Relaxed structures: InTiAs2

Films of InTiAs2 with (11-20) faces were cut to different thicknesses. Each has the bulk's composition, and bare surfaces. The in-plane lattice was held at the bulk's, and all atoms relaxed.

The (11-20) surface of InTiAs2 (P3m1), 4.2 Å film, relaxed in PBE (GPAW):
8
Lattice="7.0262 0 0 0 7.3029 0 0 0 15.1119" pbc="T T F"
As 1.004 3.043 6.432
As 5.141 6.694 6.432
In 3.072 1.217 7.556
Ti 6.585 1.217 7.556
In 3.072 4.869 7.556
Ti 6.585 4.869 7.556
As 5.141 3.043 8.68
As 1.004 6.694 8.68

The (11-20) surface of InTiAs2 (P3m1), 6.3 Å film, spin-polarized, relaxed in PBE (GPAW):
12
Lattice="7.0262 0 0 0 7.3029 0 0 0 17.2238" pbc="T T F"
As 4.587 6.505 6.194
As 0.97 3.237 6.405
In 3.275 4.341 6.701
Ti 6.453 5.168 7.265
In 3.717 0.237 8.612
Ti 0.375 2.209 8.612
As 5.093 3.223 8.612
As 0.622 6.948 8.612
Ti 6.453 5.168 9.959
In 3.275 4.341 10.523
As 0.97 3.237 10.819
As 4.587 6.505 11.03

The (11-20) surface of InTiAs2 (P3m1), 8.4 Å film, spin-polarized, relaxed in PBE (GPAW):
16
Lattice="7.0262 0 0 0 7.3029 0 0 0 19.3358" pbc="T T F"
As 0.396 4.303 6.432
As 4.944 5.805 6.504
In 3.053 4.012 7.158
Ti 0.442 2.536 8.198
In 3.66 0.022 8.383
Ti 6.279 5.091 8.604
As 4.967 2.54 8.68
As 0.836 0.033 8.964
As 0.836 3.685 10.372
Ti 6.279 1.439 10.732
As 4.967 6.192 10.655
In 3.66 3.674 10.953
Ti 0.442 6.188 11.137
In 3.053 0.36 12.178
As 4.944 2.154 12.831
As 0.396 0.652 12.904
